CaLaVO4 (Aem2)

The starting structure is that of SrLaVO4 (Aem2), with Sr replaced by Ca.

Method
VASP relaxed the atoms and the lattice in PBE+U, with PBE PAW potentials (O, Ca_pv, V_pv, La), a 520 eV cutoff, Gaussian smearing of 0.05 eV, U = 3.25 eV on V d and 4×5×5 k-points along the computed cell's own vectors. r2SCAN was run once at that geometry, with no U, from the same starting spins. The spins are collinear and spin–orbit coupling is left out, so no moment has an orbital part. An atom's moment is the part within a sphere round it, so the atoms' moments needn't add up to the cell's. In a test, such moments on V to Ni lay typically 0.2 to 0.4 μB from measured ordered moments. In a test, a search of spin orders like the one below ended with antiparallel spins for three in four known antiferromagnets, and with parallel ones for seven in eight ferromagnets.

Computing times, on virtual CPUs of a shared server
Method | k-points | Work | Runs | Total CPU time
PBE+U (VASP) | 4×5×5 | 1 cell of 14 atoms, relaxed | 7 | 7.5 h
r2SCAN (VASP) | 4×5×5 | 1 cell of 14 atoms, fixed geometry | 1 | 50 min
A total includes any relaxation, mostly from another method's geometry, and further runs for band edges, spin states, other properties or references, whose cells and meshes can differ.

The PBE+U formation energy is against the pure elements, each relaxed by the same method but with no U on V. It includes the fitted corrections of Wang et al. (2021) that the Materials Project uses: −0.687 eV for each O and −1.700 eV for each V. In a test on known compounds, such values lay typically 0.05 eV per atom from measured enthalpies, and over 0.18 in one case of ten. It doesn't show whether the crystal is stable against other compounds.

Structure
The crystal is orthorhombic (Aem2). Its 14-atom cell in fractional coordinates:
a, b, c = 5.692, 6.647, 6.647 Å; α, β, γ = 48.78°, 90°, 90°
O 0.3152 0.8272 0.3272
O 0.6848 0.3272 0.8272
O 0.8214 0.6721 0.1721
O 0.1786 0.1721 0.6721
O 0.5 0.7724 0.7724
O 0 0.2281 0.2281
O 0.5 0.2725 0.2725
O 0 0.7281 0.7281
Ca 0.2276 0.6417 0.1417
Ca 0.7724 0.1417 0.6417
V 0.7486 0.5046 0.0046
V 0.2514 0.0046 0.5046
La 0.7338 0.8539 0.3539
La 0.2662 0.3539 0.8539

Spin moments in μB, in the same order of atoms:
PBE+U: 0.00 0.00 0.00 0.00 0.00 −0.01 0.00 −0.01 0.01 0.01 1.84 1.84 0.02 0.02
r2SCAN: 0.01 0.01 0.01 0.01 −0.01 −0.01 −0.01 −0.01 0.01 0.01 1.79 1.79 0.03 0.03

Results
Property | Method and value
Net spin moment of the 14-atom cell | PBE+U gives 4.00 μB, r2SCAN gives 4.00 μB
Formation energy | PBE+U gives −3.256 eV/atom
Volume | PBE+U gives 13.51 Å³ per atom

In PBE+U the state given has parallel spins, and a gap at the computed k-points. Its spins started with sizes of 3 μB on V. The crystal was first relaxed from a start with parallel spins, and two other patterns of signs were then tried at that geometry. The first state is the one given. The nearest other had antiparallel spins that cancel, and lay within 1 meV per atom of V of it, above or below. So small a difference leaves the true order open. The relaxation kept the symmetry of the atoms and their starting spins. Any distortions of under 0.02 Å were then averaged out.